Relaxed structures from a DFT study of interstitial Al in ZrO2 (Pca21)

They can include metastable forms and reference structures, such as a clean host or a free molecule. Learned potentials proposed many of the starting structures, and made any amorphous part.

A periodic cell (AlO128Zr64, charge +1), relaxed in r2SCAN:
193
Lattice="0 10.1442 10.1948 0 10.1442 -10.1948 -10.5722 10.1442 0" pbc="T T T"
O -3.885 15.006 -8.911
O -6.533 15.434 -8.918
O -9.194 20.16 -8.949
O -1.205 10.536 -8.847
O -7.241 18.12 -8.349
O -1.902 12.942 -8.227
Zr -3.166 11.303 -7.653
Zr -0.113 9.002 -7.597
Zr -5.508 14.091 -7.646
Zr -8.114 16.424 -7.63
Al -0.58 11.752 -7.53
O -1.515 10.436 -6.404
O -4.074 15.031 -6.374
O -6.711 15.4 -6.37
O -9.191 19.812 -6.235
O -0.648 12.946 -6.043
O -0.718 7.998 -5.791
O -3.447 12.354 -5.827
O -6.037 13.028 -5.839
O -3.355 17.399 -5.818
O -5.973 18.076 -5.831
O -8.594 17.299 -5.734
O -8.58 22.438 -5.745
Zr -2.504 8.97 -5.088
Zr -5.2 11.356 -5.055
Zr -7.796 14.042 -5.107
Zr -2.476 14.011 -5.141
Zr -10.415 16.413 -5.096
Zr -5.124 16.382 -5.091
Zr -7.687 19.053 -5.061
Zr -10.287 21.35 -5.085
O -1.237 5.267 -3.829
O -3.877 9.969 -3.822
O -6.529 10.317 -3.81
O -1.218 10.308 -3.836
O -9.173 15.011 -3.811
O -3.848 14.996 -3.841
O -6.513 15.392 -3.813
O -1.218 15.376 -3.84
O -9.117 20.076 -3.754
O -3.862 20.098 -3.819
O -6.487 20.458 -3.803
O -9.143 25.189 -3.804
O -1.914 12.992 -3.37
O -1.959 7.96 -3.276
O -7.222 13.01 -3.3
O -4.575 17.384 -3.27
O -1.936 18.079 -3.281
O -9.838 22.5 -3.281
O -7.212 23.178 -3.265
O -4.602 12.33 -3.25
O -9.887 17.392 -3.243
O -7.203 18.066 -3.214
Zr -0.188 3.9 -2.569
Zr -2.817 6.261 -2.562
Zr -0.171 8.967 -2.55
Zr -8.096 11.321 -2.585
Zr -2.809 11.332 -2.562
Zr -0.158 14.027 -2.555
Zr -2.807 16.378 -2.571
Zr -5.462 8.952 -2.539
Zr -5.468 14.032 -2.539
Zr -8.111 16.375 -2.547
Zr -5.437 19.082 -2.54
Zr -8.099 21.491 -2.541
O -1.446 5.261 -1.283
O -4.082 9.96 -1.27
O -6.728 10.34 -1.275
O -1.445 10.342 -1.279
O -9.385 15.024 -1.257
O -4.085 15.048 -1.283
O -6.739 15.399 -1.252
O -1.437 15.41 -1.281
O -9.376 20.115 -1.252
O -4.072 20.106 -1.282
O -6.722 20.473 -1.277
O -9.364 25.178 -1.264
O -0.776 2.879 -0.76
O -8.656 12.343 -0.774
O -3.367 7.263 -0.724
O -6.012 7.956 -0.723
O -0.734 7.979 -0.722
O -3.37 12.356 -0.749
O -6.023 13.036 -0.711
O -0.733 13.029 -0.749
O -8.661 17.423 -0.728
O -3.36 17.425 -0.729
O -6.001 18.116 -0.686
O -0.72 18.117 -0.713
O -8.654 22.483 -0.712
O -3.38 22.468 -0.691
O -6.029 23.173 -0.736
O -8.642 27.555 -0.71
Zr -10.393 11.338 -0.157
Zr -5.193 21.458 -0.067
Zr -2.516 3.89 -0.027
Zr -5.137 6.26 -0.013
Zr -7.776 8.979 0.014
Zr -2.509 8.979 -0.007
Zr -5.149 11.327 -0.003
Zr -7.783 14.013 0.034
Zr -2.501 14.044 -0.005
Zr -10.416 16.447 -0.045
Zr -5.146 16.395 0.002
Zr -7.803 19.132 -0.02
Zr -2.492 19.075 -0.002
Zr -10.437 21.482 0.001
Zr -7.794 24.191 0.003
Zr -10.408 26.558 0.004
O -1.289 5.308 1.232
O -3.965 20.058 1.248
O -3.882 9.969 1.276
O -6.517 10.32 1.263
O -1.246 10.347 1.273
O -3.87 15.046 1.271
O -9.134 15.129 1.271
O -6.51 15.406 1.292
O -1.238 15.44 1.273
O -9.179 20.1 1.282
O -6.556 20.501 1.273
O -9.172 25.193 1.284
O -9.919 12.575 1.658
O -4.601 7.264 1.814
O -1.967 7.982 1.837
O -4.594 12.342 1.816
O -1.952 13.045 1.814
O -4.599 17.406 1.831
O -7.266 18.121 1.813
O -1.938 18.182 1.835
O -9.893 22.49 1.824
O -4.682 22.507 1.774
O -7.267 23.206 1.838
O -9.854 27.582 1.832
O -7.269 13.021 1.855
O -9.912 17.395 1.854
Zr -0.125 4.217 2.517
Zr -2.864 6.3 2.537
Zr -5.468 8.997 2.539
Zr -0.183 8.978 2.543
Zr -2.819 11.342 2.543
Zr -0.184 14.055 2.541
Zr -2.814 16.429 2.536
Zr -5.523 19.078 2.533
Zr -8.128 21.489 2.545
Zr -8.203 11.306 2.647
Zr -5.469 14.022 2.556
Zr -8.07 16.437 2.571
O -1.421 5.297 3.819
O -4.06 9.954 3.824
O -6.665 10.346 3.83
O -1.44 10.347 3.827
O -4.072 15.052 3.813
O -6.72 15.411 3.838
O -1.438 15.433 3.819
O -9.383 20.117 3.822
O -4.165 20.107 3.836
O -6.758 20.481 3.831
O -9.376 25.159 3.826
O -9.344 15.075 3.858
O -6.038 18.085 4.348
O -0.713 7.983 4.394
O -3.366 12.342 4.367
O -0.73 13.042 4.367
O -5.976 13.056 4.403
O -8.657 17.43 4.38
O -3.371 17.432 4.369
O -8.665 22.48 4.39
Zr -2.499 8.971 5.086
Zr -5.132 11.322 5.091
Zr -7.754 14.04 5.122
Zr -2.495 14.048 5.077
Zr -5.136 16.402 5.086
Zr -10.416 16.454 5.14
Zr -7.796 19.117 5.096
Zr -10.44 21.485 5.092
O -1.243 10.334 6.382
O -3.876 15.034 6.37
O -6.508 15.409 6.379
O -9.176 20.101 6.359
O -4.585 12.326 6.946
O -1.958 13.033 6.907
O -9.873 17.406 6.946
O -4.595 17.408 6.919
O -7.235 18.101 6.92
O -9.895 22.462 6.944
Zr -0.187 8.958 7.625
Zr -2.82 11.337 7.636
Zr -5.456 14.034 7.638
Zr -8.083 16.407 7.662
O -1.427 10.328 8.938
O -4.065 15.014 8.929
O -6.71 15.407 8.928
O -9.346 20.081 8.882

A periodic cell (AlO128Zr64, charge -1), relaxed in r2SCAN:
193
Lattice="0 10.1442 10.1948 0 10.1442 -10.1948 -10.5722 10.1442 0" pbc="T T T"
O -1.091 10.434 -8.955
O -6.512 15.37 -8.924
O -7.218 18.086 -8.374
O -1.918 12.918 -8.255
Zr -0.092 8.988 -7.631
Al -0.692 11.682 -7.604
Zr -5.496 13.939 -7.566
Zr -8.086 16.388 -7.65
Zr -3.382 11.426 -7.532
O -1.52 10.4 -6.467
O -4.032 14.977 -6.375
O -6.698 15.413 -6.374
O -9.187 19.801 -6.255
O -0.653 12.913 -6.077
O -0.711 7.978 -5.813
O -8.59 17.286 -5.752
O -3.352 17.373 -5.818
O -5.96 18.07 -5.825
O -8.592 22.432 -5.778
O -6.036 13.126 -5.687
O -3.325 12.314 -5.621
Zr -2.501 8.963 -5.124
Zr -5.169 11.348 -5.146
Zr -2.438 14.034 -5.098
Zr -7.806 14.053 -5.091
Zr -5.117 16.348 -5.113
Zr -10.414 16.406 -5.107
Zr -7.688 19.041 -5.078
Zr -10.301 21.34 -5.139
O -1.232 10.307 -3.873
O -3.872 20.064 -3.861
O -1.238 5.256 -3.831
O -3.883 9.95 -3.819
O -6.55 10.307 -3.844
O -9.19 15.012 -3.804
O -3.844 15.001 -3.831
O -6.523 15.412 -3.81
O -1.196 15.38 -3.833
O -9.124 20.072 -3.778
O -6.487 20.451 -3.833
O -9.13 25.176 -3.817
O -1.955 7.944 -3.271
O -1.898 13.023 -3.296
O -9.885 17.395 -3.259
O -4.578 17.371 -3.274
O -1.932 18.067 -3.306
O -9.842 22.491 -3.305
O -7.212 23.159 -3.313
O -4.609 12.326 -3.202
O -7.257 13.043 -3.244
O -7.213 18.069 -3.218
Zr -0.212 3.882 -2.556
Zr -2.817 6.245 -2.551
Zr -5.449 8.96 -2.573
Zr -0.182 8.966 -2.578
Zr -8.081 11.308 -2.614
Zr -2.828 11.335 -2.594
Zr -2.805 16.387 -2.556
Zr -5.44 19.069 -2.567
Zr -8.098 21.482 -2.566
Zr -5.471 14.022 -2.546
Zr -0.139 14.014 -2.55
Zr -8.116 16.373 -2.546
O -1.482 5.218 -1.269
O -4.072 9.951 -1.283
O -6.707 10.339 -1.299
O -1.438 10.34 -1.306
O -9.394 15.015 -1.261
O -4.081 15.047 -1.281
O -6.742 15.402 -1.25
O -1.426 15.407 -1.282
O -9.372 20.102 -1.273
O -4.054 20.075 -1.312
O -6.721 20.451 -1.317
O -9.347 25.17 -1.267
O -3.368 22.465 -0.903
O -0.782 2.855 -0.763
O -8.63 12.327 -0.781
O -6.069 23.123 -0.835
O -3.366 7.262 -0.74
O -5.993 7.946 -0.739
O -0.726 7.962 -0.74
O -3.346 12.338 -0.733
O -5.997 13.046 -0.692
O -0.707 13.035 -0.728
O -8.661 17.41 -0.73
O -3.343 17.431 -0.721
O -5.993 18.104 -0.709
O -0.716 18.108 -0.732
O -8.654 22.474 -0.731
O -8.632 27.543 -0.728
Zr -10.377 11.316 -0.193
Zr -5.147 21.456 -0.132
Zr -2.591 3.792 0.035
Zr -5.135 6.238 0.012
Zr -7.747 8.964 -0.015
Zr -2.503 8.97 -0.037
Zr -5.134 11.321 -0.021
Zr -7.777 14.003 0.017
Zr -2.492 14.039 -0.017
Zr -10.434 16.419 -0.045
Zr -5.13 16.401 0.001
Zr -7.787 19.119 -0.045
Zr -2.473 19.114 0.014
Zr -10.426 21.471 -0.021
Zr -7.762 24.176 -0.006
Zr -10.398 26.557 -0.005
O -1.254 5.275 1.239
O -9.133 9.983 1.227
O -6.491 10.302 1.24
O -1.231 10.336 1.25
O -6.543 20.525 1.232
O -3.829 4.968 1.275
O -3.862 9.966 1.255
O -3.857 15.041 1.266
O -9.119 15.109 1.266
O -6.498 15.405 1.285
O -1.222 15.425 1.264
O -9.172 20.08 1.261
O -3.97 20.124 1.256
O -9.154 25.16 1.272
O -4.458 22.781 1.366
O -9.948 12.522 1.645
O -4.583 7.283 1.819
O -1.951 7.971 1.809
O -4.588 12.329 1.811
O -7.275 13.017 1.841
O -1.943 13.037 1.803
O -9.9 17.385 1.838
O -4.583 17.416 1.828
O -7.248 18.118 1.787
O -1.93 18.156 1.817
O -9.876 22.469 1.814
O -7.224 23.15 1.843
O -9.838 27.55 1.811
Zr -0.109 4.162 2.511
Zr -2.832 6.286 2.532
Zr -5.458 8.984 2.521
Zr -0.176 8.964 2.52
Zr -2.806 11.332 2.518
Zr -5.468 14.012 2.534
Zr -0.169 14.04 2.521
Zr -8.057 16.437 2.548
Zr -2.807 16.424 2.531
Zr -5.511 19.117 2.522
Zr -8.121 21.451 2.532
Zr -8.219 11.295 2.618
O -1.386 5.286 3.818
O -4.048 9.938 3.795
O -6.667 10.331 3.803
O -1.435 10.33 3.798
O -4.072 15.021 3.802
O -9.329 15.053 3.844
O -6.716 15.395 3.819
O -1.425 15.411 3.805
O -9.39 20.103 3.804
O -6.78 20.423 3.806
O -9.372 25.146 3.815
O -4.094 19.955 3.879
O -3.355 12.325 4.341
O -0.719 13.024 4.334
O -6.038 18.048 4.335
O -0.711 7.958 4.365
O -5.98 13.036 4.367
O -8.656 17.413 4.36
O -3.337 17.364 4.385
O -8.641 22.459 4.391
Zr -2.489 8.949 5.055
Zr -5.132 11.308 5.051
Zr -7.751 14.025 5.095
Zr -2.489 14.037 5.057
Zr -10.401 16.431 5.118
Zr -5.122 16.392 5.076
Zr -7.79 19.097 5.092
Zr -10.428 21.478 5.072
O -1.233 10.302 6.334
O -9.183 20.083 6.337
O -3.861 15.009 6.37
O -6.499 15.39 6.365
O -1.931 12.996 6.837
O -4.586 12.311 6.866
O -9.862 17.396 6.925
O -4.595 17.393 6.908
O -7.227 18.084 6.91
O -9.9 22.445 6.939
Zr -0.183 8.945 7.607
Zr -2.809 11.307 7.558
Zr -5.443 14.011 7.612
Zr -8.073 16.39 7.649
O -1.422 10.315 8.881
O -4.101 14.997 8.939
O -6.712 15.39 8.916
O -9.322 20.058 8.854

A periodic cell (AlO128Zr64, atomic moments summing to 0.7 μB), relaxed in r2SCAN:
193
Lattice="0 10.1442 10.1948 0 10.1442 -10.1948 -10.5722 10.1442 0" pbc="T T T"
O -9.164 20.149 -8.957
O -1.143 10.475 -8.906
O -3.87 15.063 -8.919
O -6.533 15.438 -8.928
O -7.237 18.116 -8.355
O -1.925 12.939 -8.269
Zr -5.509 14.099 -7.658
Zr -0.108 9.003 -7.609
Al -0.659 11.72 -7.581
Zr -8.115 16.422 -7.637
Zr -3.284 11.342 -7.528
O -1.51 10.408 -6.422
O -4.066 15.018 -6.374
O -6.709 15.418 -6.372
O -9.193 19.813 -6.242
O -0.673 12.926 -6.075
O -6.042 13.034 -5.865
O -0.713 7.98 -5.799
O -3.354 17.393 -5.816
O -5.969 18.082 -5.828
O -8.599 22.442 -5.763
O -3.417 12.347 -5.723
O -8.596 17.3 -5.743
Zr -2.499 8.951 -5.089
Zr -5.183 11.329 -5.09
Zr -7.781 14.039 -5.114
Zr -2.467 14.04 -5.117
Zr -10.411 16.406 -5.099
Zr -5.124 16.383 -5.094
Zr -7.691 19.054 -5.067
Zr -10.303 21.348 -5.116
O -1.236 5.263 -3.829
O -3.875 9.961 -3.792
O -6.54 10.305 -3.825
O -1.224 10.307 -3.847
O -9.17 15.006 -3.814
O -3.845 15.009 -3.832
O -6.509 15.391 -3.817
O -1.214 15.379 -3.838
O -9.123 20.077 -3.765
O -3.867 20.089 -3.827
O -6.491 20.457 -3.811
O -9.143 25.187 -3.811
O -1.953 7.951 -3.256
O -7.222 13.012 -3.304
O -1.908 13.006 -3.349
O -4.578 17.387 -3.268
O -1.936 18.077 -3.293
O -9.844 22.501 -3.297
O -7.216 23.172 -3.285
O -4.607 12.333 -3.231
O -9.884 17.391 -3.247
O -7.204 18.067 -3.218
Zr -0.192 3.894 -2.566
Zr -2.819 6.25 -2.558
Zr -5.453 8.959 -2.55
Zr -0.174 8.969 -2.56
Zr -8.089 11.317 -2.6
Zr -2.82 11.337 -2.571
Zr -0.154 14.021 -2.553
Zr -8.11 16.373 -2.551
Zr -2.81 16.394 -2.556
Zr -8.103 21.489 -2.553
Zr -5.464 14.026 -2.538
Zr -5.439 19.086 -2.542
O -1.458 5.246 -1.274
O -4.08 9.96 -1.261
O -6.721 10.345 -1.285
O -1.443 10.345 -1.287
O -9.387 15.025 -1.262
O -4.085 15.056 -1.277
O -6.74 15.403 -1.254
O -1.437 15.413 -1.282
O -9.375 20.114 -1.258
O -4.068 20.102 -1.28
O -6.725 20.472 -1.287
O -9.365 25.182 -1.268
O -0.774 2.872 -0.767
O -8.645 12.343 -0.785
O -3.382 22.48 -0.771
O -6.052 23.164 -0.775
O -3.363 7.268 -0.729
O -6.004 7.963 -0.725
O -0.727 7.98 -0.72
O -3.365 12.357 -0.742
O -6.015 13.043 -0.705
O -0.728 13.034 -0.744
O -8.659 17.422 -0.73
O -3.355 17.439 -0.718
O -5.999 18.118 -0.692
O -0.725 18.119 -0.722
O -8.663 22.489 -0.729
O -8.641 27.555 -0.716
Zr -10.387 11.327 -0.173
Zr -5.177 21.474 -0.075
Zr -2.531 3.857 -0.001
Zr -5.13 6.266 -0.017
Zr -7.766 8.979 0.003
Zr -2.507 8.982 -0.016
Zr -5.145 11.328 -0.007
Zr -7.784 14.014 0.025
Zr -2.5 14.048 -0.006
Zr -10.42 16.44 -0.046
Zr -5.14 16.407 0.008
Zr -7.796 19.132 -0.025
Zr -2.487 19.107 0.021
Zr -10.436 21.481 -0.007
Zr -7.794 24.191 -0.009
Zr -10.411 26.564 0
O -1.276 5.307 1.238
O -3.873 9.973 1.274
O -6.507 10.319 1.255
O -1.241 10.348 1.266
O -3.868 15.046 1.271
O -9.131 15.122 1.268
O -6.509 15.409 1.288
O -1.235 15.437 1.27
O -9.174 20.103 1.275
O -3.976 20.09 1.273
O -6.556 20.522 1.264
O -9.172 25.19 1.276
O -4.638 22.637 1.627
O -9.941 12.55 1.651
O -4.596 7.28 1.816
O -1.962 7.985 1.83
O -4.594 12.339 1.816
O -7.277 13.02 1.845
O -1.951 13.044 1.81
O -9.903 17.399 1.846
O -4.593 17.411 1.841
O -7.255 18.123 1.804
O -1.938 18.169 1.833
O -9.89 22.485 1.819
O -7.27 23.209 1.825
O -9.851 27.575 1.821
Zr -0.125 4.192 2.511
Zr -2.854 6.305 2.533
Zr -5.469 9 2.533
Zr -0.177 8.98 2.534
Zr -2.815 11.343 2.537
Zr -5.474 14.021 2.547
Zr -0.18 14.053 2.533
Zr -2.814 16.43 2.543
Zr -5.515 19.104 2.539
Zr -8.119 21.492 2.539
Zr -8.218 11.306 2.634
Zr -8.064 16.439 2.56
O -1.411 5.296 3.818
O -4.058 9.95 3.818
O -6.672 10.346 3.824
O -1.438 10.343 3.817
O -4.077 15.027 3.809
O -6.724 15.401 3.829
O -1.43 15.418 3.812
O -9.382 20.114 3.815
O -6.76 20.452 3.819
O -9.369 25.153 3.819
O -9.345 15.066 3.851
O -4.106 19.954 3.922
O -6.047 18.058 4.345
O -0.714 7.978 4.381
O -3.364 12.334 4.361
O -5.986 13.046 4.388
O -0.726 13.033 4.353
O -8.661 17.421 4.372
O -3.341 17.368 4.402
O -8.659 22.473 4.389
Zr -2.497 8.969 5.076
Zr -5.136 11.32 5.078
Zr -7.758 14.035 5.111
Zr -2.494 14.043 5.069
Zr -10.415 16.449 5.128
Zr -5.13 16.396 5.081
Zr -7.792 19.106 5.095
Zr -10.437 21.482 5.084
O -9.179 20.094 6.35
O -1.242 10.325 6.364
O -3.873 15.02 6.371
O -6.508 15.401 6.372
O -4.59 12.324 6.917
O -1.947 13.021 6.881
O -9.872 17.404 6.935
O -4.597 17.401 6.92
O -7.234 18.095 6.921
O -9.895 22.456 6.941
Zr -0.189 8.955 7.618
Zr -2.822 11.335 7.613
Zr -5.454 14.028 7.631
Zr -8.082 16.404 7.656
O -1.43 10.328 8.913
O -4.079 15.016 8.931
O -6.712 15.411 8.922
O -9.338 20.073 8.869

A periodic cell (AlO128Zr64, charge +2, atomic moments summing to 0.7 μB), relaxed in r2SCAN:
193
Lattice="0 10.1442 10.1948 0 10.1442 -10.1948 -10.5722 10.1442 0" pbc="T T T"
O -1.216 10.309 -8.918
O -3.816 15.046 -8.912
O -9.152 20.08 -8.915
O -6.456 15.536 -8.81
O -1.917 13.024 -8.35
O -7.237 18.12 -8.339
Zr -0.153 8.965 -7.643
Zr -2.794 11.325 -7.65
Zr -5.38 14.015 -7.607
Zr -8.078 16.399 -7.643
O -1.414 10.325 -6.368
O -4.04 15.053 -6.351
O -9.358 20.101 -6.363
O -6.715 15.394 -6.333
O -0.715 7.945 -5.836
O -3.359 12.342 -5.833
O -5.982 13.023 -5.754
O -0.7 13.045 -5.779
O -8.635 17.416 -5.83
O -3.351 17.41 -5.813
O -5.992 18.101 -5.815
O -8.644 22.481 -5.824
Zr -2.48 8.965 -5.106
Zr -5.124 11.319 -5.084
Zr -7.757 14.023 -5.1
Zr -2.499 14.044 -5.122
Zr -10.406 16.414 -5.091
Zr -5.132 16.404 -5.087
Zr -7.77 19.11 -5.101
Zr -10.4 21.476 -5.09
O -1.252 15.439 -3.855
O -1.215 5.252 -3.822
O -3.86 9.939 -3.818
O -6.505 10.302 -3.815
O -1.218 10.329 -3.817
O -9.142 15.024 -3.83
O -3.871 15.013 -3.807
O -6.508 15.4 -3.802
O -9.134 20.121 -3.813
O -3.877 20.1 -3.816
O -6.511 20.496 -3.807
O -9.164 25.167 -3.804
O -1.914 7.941 -3.289
O -4.578 12.307 -3.253
O -7.225 13.008 -3.28
O -1.949 13.024 -3.272
O -9.85 17.403 -3.283
O -4.587 17.398 -3.261
O -7.219 18.096 -3.277
O -1.943 18.104 -3.26
O -7.206 23.177 -3.306
O -9.854 22.48 -3.236
Zr -0.224 14.058 -2.685
Zr -0.147 3.884 -2.554
Zr -2.777 6.238 -2.566
Zr -0.158 8.938 -2.582
Zr -2.823 11.313 -2.564
Zr -5.452 14.023 -2.552
Zr -8.076 16.383 -2.552
Zr -5.462 19.102 -2.563
Zr -8.053 21.503 -2.55
Zr -5.444 8.943 -2.545
Zr -8.085 11.317 -2.538
Zr -2.824 16.399 -2.543
O -1.402 5.266 -1.271
O -4.064 9.944 -1.271
O -6.707 10.317 -1.267
O -1.434 10.309 -1.273
O -9.343 15.022 -1.276
O -4.096 15.016 -1.254
O -6.712 15.393 -1.264
O -1.483 15.352 -1.278
O -9.317 20.084 -1.289
O -4.048 20.065 -1.276
O -6.714 20.45 -1.264
O -9.525 25.109 -1.238
O -5.895 23.003 -0.924
O -0.715 18.114 -0.763
O -0.685 2.882 -0.725
O -3.324 7.253 -0.747
O -5.985 7.955 -0.703
O -0.684 7.982 -0.711
O -8.633 12.315 -0.724
O -3.313 12.32 -0.723
O -5.992 13.011 -0.728
O -0.637 12.997 -0.683
O -8.628 17.396 -0.722
O -3.345 17.389 -0.707
O -5.988 18.092 -0.722
O -3.301 22.43 -0.702
O -8.633 27.495 -0.701
O -8.604 22.581 -0.629
Zr -2.459 3.874 -0.003
Zr -5.046 6.284 0
Zr -2.506 8.935 0.012
Zr -7.758 8.953 0.005
Zr -10.407 11.316 -0.006
Zr -5.125 11.319 -0.005
Zr -7.766 14.02 -0.002
Zr -2.532 14.031 0.024
Zr -10.405 16.392 -0.009
Zr -5.129 16.393 0
Zr -7.739 19.071 -0.004
Zr -2.477 19.102 -0.019
Zr -10.47 21.206 -0.019
Zr -5.057 21.389 0.008
Al -9.736 23.797 0.04
Zr -10.459 26.646 0.017
Zr -7.175 24.133 0.156
O -9.106 25.043 1.191
O -1.192 5.247 1.275
O -3.861 9.963 1.277
O -6.507 10.33 1.272
O -1.227 10.291 1.301
O -9.139 15.023 1.276
O -3.847 15.039 1.287
O -1.154 15.329 1.275
O -6.497 15.396 1.28
O -9.175 20.112 1.277
O -3.843 20.056 1.286
O -6.5 20.474 1.285
O -9.917 22.634 1.555
O -4.531 7.303 1.804
O -1.918 7.94 1.824
O -9.864 12.318 1.825
O -4.586 12.339 1.807
O -7.226 13.026 1.831
O -9.856 17.4 1.829
O -4.58 17.4 1.842
O -1.886 18.042 1.774
O -7.218 18.101 1.83
O -4.542 22.444 1.809
O -9.854 27.51 1.823
O -1.967 13.021 1.862
O -7.17 23.147 1.973
Zr -0.148 3.881 2.547
Zr -5.452 8.959 2.549
Zr -8.094 11.324 2.544
Zr -8.084 16.388 2.535
Zr -2.782 6.251 2.555
Zr -0.171 8.91 2.586
Zr -2.826 11.325 2.557
Zr -5.452 14.026 2.552
Zr -2.814 16.41 2.556
Zr -5.442 19.098 2.558
Zr -8.085 21.441 2.561
Zr -0.221 14.023 2.695
O -1.404 5.261 3.818
O -4.079 9.958 3.83
O -6.716 10.336 3.831
O -1.43 10.328 3.835
O -9.342 15.033 3.829
O -4.083 15.033 3.833
O -6.711 15.416 3.825
O -1.454 15.393 3.844
O -9.352 20.11 3.821
O -4.069 20.104 3.831
O -6.731 20.489 3.83
O -9.366 25.205 3.811
O -8.717 22.527 4.272
O -0.709 7.958 4.394
O -3.37 12.333 4.356
O -6.002 13.035 4.368
O -0.747 13.002 4.406
O -8.645 17.416 4.363
O -3.361 17.418 4.356
O -5.999 18.116 4.386
Zr -2.506 8.96 5.106
Zr -5.132 11.328 5.089
Zr -7.765 14.034 5.08
Zr -2.521 14.015 5.115
Zr -10.394 16.405 5.085
Zr -5.134 16.411 5.088
Zr -7.768 19.092 5.103
Zr -10.412 21.443 5.111
O -1.229 10.336 6.375
O -3.864 15.045 6.363
O -6.519 15.414 6.368
O -9.153 20.097 6.367
O -4.529 12.359 6.861
O -1.933 13.033 6.937
O -9.853 17.39 6.938
O -4.567 17.399 6.925
O -7.231 18.065 6.94
O -9.855 22.469 6.904
Zr -0.164 8.968 7.615
Zr -2.795 11.329 7.644
Zr -5.404 14.047 7.57
Zr -8.09 16.389 7.672
O -1.407 10.327 8.916
O -4.023 14.996 8.915
O -6.607 15.41 8.934
O -9.346 20.072 8.922

A periodic cell (AlO64Zr32, charge +1), relaxed in r2SCAN:
97
Lattice="10.5722 0 0 5.2861 -10.1442 0 5.2861 0 -10.1948" pbc="T T T"
Zr 16.026 -8.979 -10.161
Zr 10.697 -3.832 -10.165
O 19.985 -9.997 -8.911
O 14.547 -9.941 -8.901
O 11.981 -5.295 -8.927
O 17.274 -5.297 -8.92
O 9.368 -4.928 -8.912
O 14.65 -4.905 -8.915
O 6.705 -0.227 -8.921
O 12.177 -0.233 -8.9
O 8.58 -2.402 -8.649
O 11.267 -7.958 -8.374
O 8.656 -7.245 -8.397
O 5.927 -2.92 -8.353
O 16.565 -8.02 -8.332
O 13.912 -7.232 -8.329
O 11.242 -2.845 -8.281
O 13.826 -2.186 -8.31
Zr 10.417 -6.25 -7.652
Zr 13.117 -4.133 -7.666
Zr 12.998 -8.956 -7.623
Zr 18.404 -8.868 -7.63
Zr 15.71 -6.315 -7.628
Zr 7.713 -3.937 -7.635
Al 12.305 -1.558 -7.627
Zr 5.175 -1.181 -7.615
Zr 9.768 -1.216 -7.442
O 9.099 -9.991 -6.359
O 6.513 -5.299 -6.356
O 11.83 -5.232 -6.371
O 9.158 -4.87 -6.366
O 11.789 -0.285 -6.439
O 14.458 -4.899 -6.342
O 6.437 -0.111 -6.347
O 14.43 -9.727 -6.223
O 12.539 -2.712 -6.088
O 9.825 -7.259 -5.857
O 7.235 -7.961 -5.826
O 12.462 -7.892 -5.803
O 15.19 -7.217 -5.764
O 7.189 -2.926 -5.824
O 4.603 -2.173 -5.772
O 9.837 -2.194 -5.63
Zr 16.04 -8.964 -5.101
Zr 10.717 -8.912 -5.071
Zr 8.088 -6.232 -5.082
Zr 5.474 -3.881 -5.076
Zr 10.741 -3.903 -5.089
Zr 8.05 -1.164 -5.109
Zr 13.413 -6.288 -5.049
Zr 13.439 -1.176 -4.976
O 9.352 -9.929 -3.799
O 14.654 -9.941 -3.782
O 6.731 -5.243 -3.795
O 12.004 -5.237 -3.827
O 9.376 -4.86 -3.818
O 14.655 -4.869 -3.79
O 12.007 -0.155 -3.827
O 6.686 -0.132 -3.8
O 11.369 -2.833 -3.376
O 6.015 -7.928 -3.272
O 11.298 -7.914 -3.266
O 8.661 -7.242 -3.27
O 6.031 -2.854 -3.273
O 3.395 -2.188 -3.253
O 13.93 -7.233 -3.228
O 8.637 -2.16 -3.156
Zr 10.428 -1.181 -2.591
Zr 7.771 -8.926 -2.545
Zr 13.068 -8.94 -2.549
Zr 5.159 -6.237 -2.528
Zr 10.422 -6.242 -2.54
Zr 7.768 -3.866 -2.514
Zr 13.074 -3.903 -2.546
Zr 5.171 -1.157 -2.548
O 9.183 -9.926 -1.273
O 14.484 -9.914 -1.284
O 11.818 -5.266 -1.28
O 3.879 -4.857 -1.251
O 9.17 -4.891 -1.258
O 1.234 -0.179 -1.296
O 6.507 -5.233 -1.242
O 6.545 -0.186 -1.248
O 12.468 -2.872 -0.798
O 4.595 -2.166 -0.776
O 7.232 -7.956 -0.722
O 12.507 -7.971 -0.689
O 4.592 -7.257 -0.719
O 9.885 -7.28 -0.697
O 7.226 -2.882 -0.665
O 9.895 -2.189 -0.713
Zr 2.788 -1.174 -0.08
Zr 8.167 -1.154 -0.131
Zr 5.457 -8.971 -0.001
Zr 8.104 -6.279 -0.015
Zr 13.405 -6.252 -0.029
Zr 10.757 -3.899 -0.01
